Relaxed structures: C4H5N3O2

A uniaxial stress strained C4H5N3O2 along [100]. Positive strain is tensile. The atoms and the rest of the lattice relaxed, so that the only stress is the imposed one.

C4H5N3O2 (P1), relaxed in r2SCAN+rVV10 (our DFT code):
14
Lattice="3.9157 -0.0107 0.0229 1.2245 5.4957 -0.0365 0.7738 -0.1362 5.9287" pbc="T T T"
H 1.21 1.898 0.482
H 2.731 2.735 0.828
H 2.447 5.101 1.059
C 1.843 2.288 1.273
H 1.294 3.031 1.85
C 3.086 5.373 1.887
N 2.225 1.178 2.134
N 3.574 4.567 2.799
C 2.991 1.219 3.251
H 3.411 2.134 3.643
C 4.278 5.393 3.617
N 4.993 4.882 4.722
O 4.94 3.676 4.961
O 4.42 0.19 5.44

C4H5N3O2 (P1), -1.5% uniaxial strain along [100], relaxed in HSE06+D3 (VASP):
14
Lattice="3.952 0.0383 -0.0588 1.3065 5.5385 -0.0462 0.6519 -0.1103 6.1139" pbc="T T T"
H 1.238 1.934 0.492
H 2.753 2.762 0.855
H 2.547 5.182 1.064
C 1.86 2.322 1.292
H 1.304 3.072 1.851
C 3.165 5.461 1.904
N 2.22 1.219 2.163
N 3.629 4.661 2.829
C 2.959 1.262 3.295
H 3.373 2.175 3.695
C 4.316 5.486 3.661
N 4.991 4.98 4.792
O 4.906 3.782 5.043
O 4.33 0.239 5.525

C4H5N3O2 (P1), -1.5% uniaxial strain along [100], relaxed in rVV10 (our DFT code):
14
Lattice="3.857 0.0083 -0.0175 1.2328 5.5056 -0.0306 0.7016 -0.1126 6.1013" pbc="T T T"
H 1.189 1.927 0.491
H 2.719 2.761 0.849
H 2.448 5.12 1.068
C 1.82 2.321 1.291
H 1.266 3.075 1.861
C 3.063 5.397 1.919
N 2.185 1.205 2.173
N 3.523 4.588 2.857
C 2.917 1.248 3.326
H 3.322 2.169 3.735
C 4.201 5.423 3.706
N 4.875 4.907 4.847
O 4.79 3.685 5.098
O 4.299 0.209 5.587

C4H5N3O2 (P1), -1.5% uniaxial strain along [100], relaxed in r2SCAN+D3(BJ) (our DFT code):
14
Lattice="3.8562 0.0101 -0.0279 1.2352 5.5166 -0.0342 0.685 -0.1128 6.1075" pbc="T T T"
H 1.202 1.913 0.495
H 2.717 2.746 0.863
H 2.453 5.131 1.074
C 1.823 2.304 1.295
H 1.269 3.051 1.86
C 3.062 5.41 1.92
N 2.184 1.197 2.168
N 3.515 4.613 2.857
C 2.909 1.246 3.313
H 3.312 2.164 3.713
C 4.19 5.445 3.696
N 4.856 4.943 4.836
O 4.778 3.742 5.09
O 4.256 0.232 5.563

C4H5N3O2 (P1), -1.5% uniaxial strain along [100], relaxed in r2SCAN+rVV10 (our DFT code):
14
Lattice="3.8503 -0.0032 0.0034 1.2146 5.499 -0.031 0.7312 -0.1231 6.0236" pbc="T T T"
H 1.196 1.9 0.487
H 2.71 2.74 0.852
H 2.425 5.105 1.07
C 1.818 2.293 1.286
H 1.261 3.036 1.855
C 3.046 5.382 1.911
N 2.188 1.185 2.155
N 3.511 4.58 2.838
C 2.926 1.232 3.291
H 3.334 2.149 3.69
C 4.194 5.41 3.669
N 4.88 4.906 4.796
O 4.816 3.702 5.042
O 4.305 0.213 5.517

C4H5N3O2 (P1), +1.5% uniaxial strain along [100], relaxed in HSE06+D3 (VASP):
14
Lattice="4.0721 0.0176 -0.0253 1.3139 5.5323 -0.046 0.7292 -0.1239 5.9399" pbc="T T T"
H 1.243 1.931 0.494
H 2.777 2.751 0.802
H 2.577 5.169 1.057
C 1.898 2.313 1.27
H 1.366 3.062 1.852
C 3.231 5.442 1.871
N 2.288 1.205 2.121
N 3.737 4.637 2.769
C 3.079 1.241 3.218
H 3.512 2.152 3.601
C 4.461 5.456 3.573
N 5.187 4.943 4.67
O 5.123 3.742 4.91
O 4.541 0.207 5.382

C4H5N3O2 (P1), +1.5% uniaxial strain along [100], relaxed in rVV10 (our DFT code):
14
Lattice="3.9747 -0.009 0.017 1.2455 5.5016 -0.0336 0.7748 -0.1297 5.9308" pbc="T T T"
H 1.216 1.922 0.479
H 2.752 2.759 0.812
H 2.481 5.113 1.056
C 1.862 2.313 1.268
H 1.314 3.061 1.852
C 3.13 5.383 1.885
N 2.251 1.193 2.134
N 3.629 4.567 2.796
C 3.033 1.227 3.253
H 3.459 2.145 3.647
C 4.346 5.396 3.62
N 5.07 4.871 4.725
O 5.003 3.645 4.965
O 4.504 0.173 5.449

C4H5N3O2 (P1), +1.5% uniaxial strain along [100], relaxed in r2SCAN+D3(BJ) (our DFT code):
14
Lattice="3.9738 -0.0075 0.0092 1.2473 5.5128 -0.0401 0.7629 -0.134 5.9308" pbc="T T T"
H 1.228 1.91 0.484
H 2.751 2.743 0.827
H 2.481 5.125 1.059
C 1.865 2.296 1.273
H 1.32 3.038 1.853
C 3.127 5.396 1.881
N 2.249 1.184 2.129
N 3.622 4.59 2.789
C 3.027 1.222 3.239
H 3.452 2.136 3.625
C 4.337 5.414 3.602
N 5.056 4.901 4.705
O 5 3.696 4.944
O 4.467 0.19 5.421

C4H5N3O2 (P1), +1.5% uniaxial strain along [100], relaxed in r2SCAN+rVV10 (our DFT code):
14
Lattice="3.9681 -0.0199 0.0412 1.2291 5.4957 -0.0382 0.8083 -0.1453 5.8437" pbc="T T T"
H 1.212 1.898 0.483
H 2.741 2.731 0.807
H 2.461 5.099 1.052
C 1.859 2.285 1.264
H 1.321 3.028 1.851
C 3.116 5.368 1.869
N 2.254 1.173 2.116
N 3.623 4.558 2.766
C 3.044 1.208 3.216
H 3.472 2.122 3.602
C 4.344 5.38 3.572
N 5.082 4.865 4.66
O 5.038 3.657 4.891
O 4.516 0.171 5.37

C4H5N3O2 (P1), +3% uniaxial strain along [100], relaxed in HSE06+D3 (VASP):
14
Lattice="4.1326 0.0069 -0.0127 1.3176 5.5315 -0.0473 0.761 -0.1318 5.8539" pbc="T T T"
H 1.255 1.928 0.486
H 2.791 2.75 0.782
H 2.591 5.166 1.049
C 1.918 2.308 1.257
H 1.389 3.054 1.847
C 3.261 5.435 1.852
N 2.32 1.198 2.099
N 3.787 4.626 2.735
C 3.136 1.23 3.178
C 4.529 5.443 3.526
H 3.578 2.139 3.554
N 5.279 4.926 4.604
O 5.225 3.723 4.837
O 4.639 0.189 5.31

C4H5N3O2 (P1), +3% uniaxial strain along [100], relaxed in rVV10 (our DFT code):
14
Lattice="4.034 -0.0236 0.0345 1.2443 5.4999 -0.0285 0.8108 -0.1331 5.8434" pbc="T T T"
H 1.216 1.921 0.483
H 2.76 2.755 0.79
H 2.494 5.108 1.055
C 1.877 2.309 1.261
H 1.341 3.056 1.856
C 3.158 5.375 1.873
N 2.282 1.186 2.116
N 3.68 4.555 2.767
C 3.089 1.216 3.217
H 3.522 2.133 3.606
C 4.412 5.381 3.58
N 5.161 4.852 4.667
O 5.107 3.625 4.899
O 4.606 0.156 5.377

C4H5N3O2 (P1), +3% uniaxial strain along [100], relaxed in r2SCAN+D3(BJ) (our DFT code):
14
Lattice="4.0331 -0.0207 0.0286 1.2482 5.5136 -0.0397 0.802 -0.1429 5.8353" pbc="T T T"
H 1.223 1.91 0.491
H 2.758 2.736 0.799
H 2.496 5.122 1.051
C 1.88 2.292 1.264
H 1.351 3.034 1.858
C 3.158 5.39 1.861
N 2.281 1.176 2.108
N 3.676 4.579 2.753
C 3.085 1.21 3.199
H 3.517 2.122 3.579
C 4.408 5.399 3.553
N 5.154 4.883 4.635
O 5.109 3.676 4.867
O 4.575 0.169 5.342

C4H5N3O2 (P1), +3% uniaxial strain along [100], relaxed in r2SCAN+rVV10 (our DFT code):
14
Lattice="4.0274 -0.0315 0.0587 1.2321 5.4934 -0.0378 0.844 -0.1529 5.7529" pbc="T T T"
H 1.213 1.898 0.486
H 2.752 2.724 0.782
H 2.476 5.094 1.046
C 1.877 2.281 1.255
H 1.352 3.024 1.853
C 3.147 5.359 1.851
N 2.285 1.166 2.096
N 3.676 4.545 2.732
C 3.1 1.196 3.177
C 4.414 5.364 3.526
H 3.536 2.109 3.557
N 5.177 4.845 4.594
O 5.142 3.635 4.819
O 4.62 0.151 5.295

C4H5N3O2 (P1), +3% uniaxial strain along [100], other dimensions held, relaxed in HSE06+D3 (VASP):
14
Lattice="4.1342 0.0362 -0.0472 1.3585 5.5358 -0.0556 0.7083 -0.1242 6.0312" pbc="T T T"
H 1.286 1.931 0.505
H 2.82 2.751 0.818
H 2.65 5.175 1.08
C 1.938 2.315 1.284
H 1.403 3.067 1.861
C 3.302 5.452 1.895
N 2.323 1.211 2.143
N 3.801 4.652 2.802
C 3.114 1.251 3.241
H 3.552 2.163 3.616
C 4.529 5.474 3.601
N 5.249 4.968 4.708
O 5.176 3.77 4.96
O 4.56 0.232 5.425

C4H5N3O2 (P1), +3% uniaxial strain along [100], other dimensions held, relaxed in rVV10 (our DFT code):
14
Lattice="4.035 0.0002 0.0001 1.2775 5.503 -0.0325 0.7616 -0.1217 6.0163" pbc="T T T"
H 1.241 1.925 0.505
H 2.785 2.754 0.822
H 2.542 5.116 1.091
C 1.896 2.316 1.288
H 1.356 3.07 1.872
C 3.19 5.39 1.919
N 2.285 1.198 2.158
N 3.687 4.578 2.836
C 3.069 1.236 3.277
H 3.498 2.155 3.665
C 4.408 5.409 3.655
N 5.126 4.89 4.772
O 5.048 3.668 5.023
O 4.531 0.193 5.489

C4H5N3O2 (P1), +3% uniaxial strain along [100], other dimensions held, relaxed in r2SCAN+D3(BJ) (our DFT code):
14
Lattice="4.0341 0.0013 -0.0087 1.2787 5.5145 -0.0372 0.7483 -0.1238 6.0171" pbc="T T T"
H 1.256 1.913 0.51
H 2.784 2.741 0.839
H 2.542 5.131 1.096
C 1.899 2.3 1.293
H 1.36 3.047 1.873
C 3.186 5.405 1.918
N 2.283 1.19 2.154
N 3.677 4.603 2.832
C 3.063 1.232 3.263
H 3.491 2.147 3.643
C 4.396 5.428 3.64
N 5.11 4.921 4.753
O 5.043 3.719 5.002
O 4.491 0.21 5.462

C4H5N3O2 (P1), +3% uniaxial strain along [100], other dimensions held, relaxed in r2SCAN+rVV10 (our DFT code):
14
Lattice="4.0281 -0.0064 0.0199 1.2662 5.4942 -0.0395 0.7884 -0.138 5.9406" pbc="T T T"
H 1.244 1.898 0.505
H 2.779 2.726 0.818
H 2.525 5.101 1.088
C 1.897 2.288 1.282
H 1.363 3.037 1.866
C 3.178 5.373 1.905
N 2.288 1.179 2.141
N 3.678 4.568 2.812
C 3.078 1.219 3.242
H 3.51 2.134 3.62
C 4.404 5.393 3.612
N 5.135 4.885 4.712
O 5.078 3.68 4.955
O 4.535 0.194 5.418
